Relaxed structures: HfTiGe2O8

One point defect at a time was put into HfTiGe2O8: O vacancy (site 3 of 4); Ge vacancy (site 2 of 2); H interstitial. The perfect cell has 24 atoms. Its lattice was held, and the atoms relaxed.

HfTiGe2O8 (P2), relaxed in r2SCAN:
{"group": "P2", "cell": {"a": 4.554, "b": 5.452, "c": 4.906, "beta": 91.54}, "sites": [["Ge", "1b", 0, 0.8225, 0.5], ["Ge", "1c", 0.5, 0.6719, 0], ["Hf", "1a", 0, 0.1849, 0], ["O", "2e", 0.2266, 0.0993, 0.351], ["O", "2e", 0.239, 0.8806, 0.8258], ["O", "2e", 0.2531, 0.6117, 0.3184], ["O", "2e", 0.2974, 0.4041, 0.8222], ["Ti", "1d", 0.5, 0.3293, 0.5]]}

HfTiGe2O8 (P2), relaxed in PBEsol:
{"group": "P2", "cell": {"a": 4.576, "b": 5.435, "c": 4.898, "beta": 91.78}, "sites": [["Ge", "1a", 0, 0.6746, 0], ["Ge", "1d", 0.5, 0.8201, 0.5], ["Hf", "1c", 0.5, 0.1914, 0], ["O", "2e", 0.2014, 0.4049, 0.1809], ["O", "2e", 0.2482, 0.6073, 0.6836], ["O", "2e", 0.2614, 0.8846, 0.1741], ["O", "2e", 0.2737, 0.0976, 0.6512], ["Ti", "1b", 0, 0.325, 0.5]]}

HfTiGe2O8 (P2), relaxed in r2SCAN+D3(BJ):
{"group": "P2", "cell": {"a": 4.547, "b": 5.435, "c": 4.894, "beta": 91.59}, "sites": [["Ge", "1a", 0, 0.6724, 0], ["Ge", "1d", 0.5, 0.8222, 0.5], ["Hf", "1c", 0.5, 0.1862, 0], ["O", "2e", 0.2026, 0.4047, 0.1782], ["O", "2e", 0.2477, 0.6109, 0.6822], ["O", "2e", 0.2606, 0.8813, 0.1743], ["O", "2e", 0.2732, 0.0984, 0.6492], ["Ti", "1b", 0, 0.3288, 0.5]]}

A neutral O vacancy (site 3 of 4) in HfTiGe2O8 (P2), 24-atom cell, relaxed in r2SCAN:
23
Lattice="-4.4879 0 4.8443 4.62 0 4.9662 -4.5539 5.452 -0.0609" pbc="T T T"
O -3.253 3.219 0.828
O -1.118 2.083 1.572
O -5.51 4.849 1.67
Ti -2.244 3.66 2.389
Ge 0.062 0.934 2.469
O -3.481 4.892 3.154
O -3.386 2.137 3.267
O 1.275 2.073 3.315
O -5.816 3.249 4.005
O -1.273 3.204 4.013
O -1.016 0.653 4.084
Ge -2.351 1.745 4.671
Hf 0.028 4.498 4.847
Hf -4.403 4.442 4.932
Ge 2.337 1.779 4.969
O -3.345 0.633 5.71
O 1.191 0.619 5.76
O -2.99 3.176 5.758
O -5.52 4.852 6.559
Ge -0.209 1.338 7.235
Ti -2.202 3.716 7.424
O -3.315 4.881 8.096
O -0.979 0.65 8.983

A neutral O vacancy (site 3 of 4) in HfTiGe2O8 (P2), 24-atom cell, relaxed in PBEsol:
23
Lattice="-4.4983 0 4.8265 4.652 0 4.9677 -4.5751 5.4351 -0.0706" pbc="T T T"
O -3.273 3.198 0.838
O -1.118 2.095 1.556
O -5.527 4.834 1.65
Ti -2.253 3.662 2.382
Ge 0.069 0.946 2.467
O -3.49 4.89 3.147
O 1.284 2.096 3.318
O -3.407 2.181 3.286
O -5.851 3.241 3.968
O -1.264 3.191 3.992
O -1.003 0.632 4.078
Ge -2.342 1.726 4.661
Hf 0.042 4.468 4.835
Hf -4.408 4.372 4.903
Ge 2.351 1.756 4.961
O -3.348 0.614 5.699
O 1.203 0.586 5.754
O -2.972 3.164 5.764
O -5.528 4.835 6.514
Ge -0.179 1.319 7.195
Ti -2.203 3.74 7.411
O -3.317 4.917 8.079
O -0.97 0.623 8.968

A neutral O vacancy (site 3 of 4) in HfTiGe2O8 (P2), 24-atom cell, relaxed in r2SCAN+D3(BJ):
23
Lattice="-4.4779 0 4.8301 4.6145 0 4.9561 -4.5462 5.4348 -0.063" pbc="T T T"
O -3.248 3.209 0.826
O -1.111 2.082 1.564
O -5.498 4.838 1.661
Ti -2.241 3.65 2.383
Ge 0.062 0.932 2.463
O -3.471 4.88 3.149
O -3.383 2.134 3.259
O 1.27 2.07 3.312
O -5.806 3.238 3.993
O -1.268 3.19 4
O -1.011 0.647 4.073
Ge -2.344 1.735 4.657
Hf 0.032 4.481 4.829
Hf -4.394 4.417 4.919
Ge 2.334 1.771 4.958
O -3.334 0.627 5.697
O -2.979 3.163 5.744
O 1.188 0.617 5.755
O -5.504 4.847 6.544
Ge -0.208 1.333 7.203
Ti -2.19 3.704 7.403
O -3.3 4.874 8.073
O -0.976 0.646 8.957

A neutral Ge vacancy (site 2 of 2) in HfTiGe2O8 (P2), 24-atom cell, spin-polarized, relaxed in r2SCAN:
23
Lattice="-4.4879 0 4.8443 4.62 0 4.9662 -4.5539 5.452 -0.0609" pbc="T T T"
O -3.234 3.3 0.797
O -1.153 2.03 1.464
Ti -2.222 3.612 2.419
O -3.274 4.852 3.087
O -3.277 2.089 3.205
O 1.219 2.03 3.441
O -5.807 3.3 3.986
O -1.187 3.232 4.05
O -1.255 0.558 4.231
Hf -4.412 4.614 4.651
Ge -2.211 1.926 4.875
Ge 2.343 1.862 4.936
Hf -0.01 4.614 5.098
O -3.167 0.558 5.518
O -3.235 3.232 5.699
O 1.144 0.714 5.771
O -1.145 2.089 6.544
O -5.346 4.839 6.588
O -1.148 4.852 6.663
Ti -2.2 3.612 7.331
Ge 0.099 0.975 7.358
O -3.564 4.839 8.006
O -0.946 0.714 8.944

A neutral Ge vacancy (site 2 of 2) in HfTiGe2O8 (P2), 24-atom cell, spin-polarized, relaxed in PBEsol:
23
Lattice="-4.4983 0 4.8265 4.652 0 4.9677 -4.5751 5.4351 -0.0706" pbc="T T T"
O -3.254 3.282 0.802
O -1.214 2.028 1.479
Ti -2.148 3.632 2.381
O -3.273 4.843 3.057
O -3.286 2.083 3.188
O 1.291 2.028 3.418
O -1.19 3.236 4.037
O -5.82 3.282 3.954
O -1.186 0.593 4.198
Hf -4.437 4.578 4.609
Ge 2.364 1.845 4.932
Ge -2.211 1.905 4.862
Hf 0.016 4.578 5.115
O -3.235 0.593 5.525
O -3.232 3.236 5.686
O 1.154 0.681 5.754
O -1.136 2.083 6.536
O -5.408 4.835 6.496
O -1.148 4.843 6.667
Ge 0.115 0.911 7.346
Ti -2.273 3.632 7.342
O -3.511 4.835 8.054
O -0.924 0.681 8.937

A neutral Ge vacancy (site 2 of 2) in HfTiGe2O8 (P2), 24-atom cell, spin-polarized, relaxed in r2SCAN+D3(BJ):
23
Lattice="-4.4779 0 4.8301 4.6145 0 4.9561 -4.5462 5.4348 -0.063" pbc="T T T"
O -3.229 3.285 0.794
O -1.145 2.022 1.46
Ti -2.211 3.604 2.408
O -3.264 4.847 3.067
O -3.274 2.087 3.2
O 1.213 2.022 3.433
O -1.182 3.223 4.037
O -5.795 3.285 3.973
O -1.252 0.554 4.213
Hf -4.398 4.596 4.63
Ge -2.205 1.92 4.862
Ge 2.341 1.851 4.925
Hf -0.011 4.596 5.094
O -3.157 0.554 5.51
O -3.227 3.223 5.686
O 1.148 0.706 5.759
O -1.136 2.087 6.523
O -5.334 4.826 6.562
O -1.145 4.847 6.656
Ge 0.103 0.971 7.34
Ti -2.198 3.604 7.315
O -3.553 4.826 7.992
O -0.943 0.706 8.92

A neutral H interstitial in HfTiGe2O8 (P2), 24-atom cell, relaxed in r2SCAN:
25
Lattice="-4.4879 0 4.8443 4.62 0 4.9662 -4.5539 5.452 -0.0609" pbc="T T T"
O -3.242 3.183 0.805
O -1.168 2.033 1.546
O -5.569 4.846 1.627
Ge 0.085 0.902 2.34
Ti -2.286 3.604 2.399
O -3.539 4.891 3.131
O -3.409 2.077 3.286
O 1.141 2.06 3.348
H -2.03 0.108 3.547
O -1.244 0.551 4.003
O -5.857 3.184 3.978
O -1.326 3.167 4.027
Hf -4.487 4.369 4.849
Ge 2.322 1.736 4.943
Ge -2.295 1.829 4.893
Hf 0.027 4.37 4.872
O -3.385 0.585 5.663
O 1.1 0.606 5.724
O -3.209 3.176 5.741
O -1.11 2.038 6.43
O -5.477 4.848 6.568
Ge 0.068 0.893 7.35
Ti -2.161 3.513 7.317
O -3.345 4.9 8.058
O -1.001 0.585 8.939

A neutral H interstitial in HfTiGe2O8 (P2), 24-atom cell, relaxed in PBEsol:
25
Lattice="-4.4983 0 4.8265 4.652 0 4.9677 -4.5751 5.4351 -0.0706" pbc="T T T"
O -3.253 3.173 0.816
O -1.174 2.053 1.531
O -5.593 4.826 1.604
Ge 0.077 0.915 2.344
Ti -2.293 3.619 2.393
O -3.545 4.878 3.126
O -3.42 2.101 3.285
O 1.153 2.081 3.359
H -2.065 0.082 3.534
O -5.879 3.172 3.941
O -1.241 0.529 3.989
O -1.325 3.161 4
Hf -4.501 4.33 4.829
Ge 2.343 1.72 4.938
Ge -2.293 1.814 4.878
Hf 0.046 4.336 4.861
O -3.39 0.564 5.647
O 1.113 0.584 5.71
O -3.212 3.162 5.744
O -1.097 2.051 6.405
O -5.484 4.832 6.541
Ge 0.091 0.905 7.337
Ti -2.147 3.508 7.292
O -3.318 4.895 8.048
O -0.978 0.564 8.925

A neutral H interstitial in HfTiGe2O8 (P2), 24-atom cell, relaxed in r2SCAN+D3(BJ):
25
Lattice="-4.4779 0 4.8301 4.6145 0 4.9561 -4.5462 5.4348 -0.063" pbc="T T T"
O -3.237 3.169 0.804
O -1.164 2.029 1.54
O -5.559 4.834 1.621
Ge 0.084 0.9 2.336
Ti -2.281 3.595 2.392
O -3.53 4.881 3.122
O -3.405 2.074 3.28
O 1.137 2.057 3.344
H -2.028 0.106 3.534
O -1.239 0.547 3.989
O -5.846 3.172 3.964
O -1.322 3.156 4.015
Hf -4.477 4.351 4.833
Ge 2.32 1.728 4.932
Ge -2.287 1.821 4.881
Hf 0.031 4.352 4.86
O -3.374 0.579 5.649
O 1.103 0.601 5.711
O -3.202 3.163 5.729
O -1.101 2.033 6.41
O -5.464 4.836 6.547
Ge 0.073 0.892 7.331
Ti -2.154 3.503 7.297
O -3.334 4.89 8.036
O -0.996 0.58 8.915
